Li2PbGeS3Se (Cm)

Li2PbGeS3Se was built from Li2BaGeS3Se (Cm) by replacing Ba by Pb.

Structure relaxed by HSE06 in the program VASP. Also run on that structure: SCAN (GPAW). Relaxed separately: r2SCAN (VASP) and the machine-learned potential PET-OMat-S.

Computing times, on virtual CPUs of a shared Intel Xeon server
Method | k-points | One run
HSE06 (VASP) | 3×3×3 | not given
r2SCAN (VASP) | 5×5×6 | not given
SCAN (GPAW) | 5×5×6 | 5.7 min on 2 CPUs
B1WC (VASP) | 3×3×3 | not given
PET-OMat-S | n/a | under 1 s on 1 CPU
One run is the wall time to compute the 8-atom cell from scratch, at fixed geometry with those k-points, plus any analysis of its bands, orbitals and charges, which differs between methods. Semilocal runs correct the energies, forces and stresses of HSE06 (VASP) for a coarse k-mesh, and a single run's time leaves them out.

Spin-orbit coupling is left out of the properties listed below, though the crystal holds Pb. The formation energy's elemental references include the S8 molecule. The HSE06 k-mesh is coarse, which can put its gap about 0.05 eV off.

data_Li2PbGeS3Se
_symmetry_space_group_name_H-M 'Cm'
_symmetry_Int_Tables_number 8
_cell_length_a 8.017
_cell_length_b 9.228
_cell_length_c 6.128
_cell_angle_alpha 90
_cell_angle_beta 130.04
_cell_angle_gamma 90
loop_
_atom_site_label
_atom_site_fract_x
_atom_site_fract_y
_atom_site_fract_z
Li1 0.4952 0.2588 0
S1 0.0609 0 0.9119
S2 0.1727 0.1966 0.5063
Ge1 0.0223 0 0.52
Se1 0.6507 0 0.1152
Pb1 0.4928 0 0.471

Li has 3 S at 2.43 to 2.48 and 1 Se at 2.57 Å; Ge has 3 S at 2.21 to 2.22 and 1 Se at 2.35 Å; Pb has 6 S at 2.91 to 3.49 and 2 Se at 3.15 to 3.28 Å.

At 0 K, PET-OMat-S finds a vibration that is very soft or unstable.

Property | HSE06 | r2SCAN | PET-OMat-S | SCAN
Band gap (eV) | 2.78 | 2.34 | n/a | 2.25
Formation energy (eV/atom) | −0.871 | −0.943 | −0.803 | n/a
Volume per atom (Å³) | 21.70 | 21.73 | 22.21 | n/a
Harmonic-mean electron mass (m_e) | 0.382 | 0.402 | n/a | n/a
Harmonic-mean hole mass (m_e) | 0.48 | 0.53 | n/a | n/a

In HSE06 the gap is indirect. HLE17 in the program VASP has no result, as it failed a test of convergence.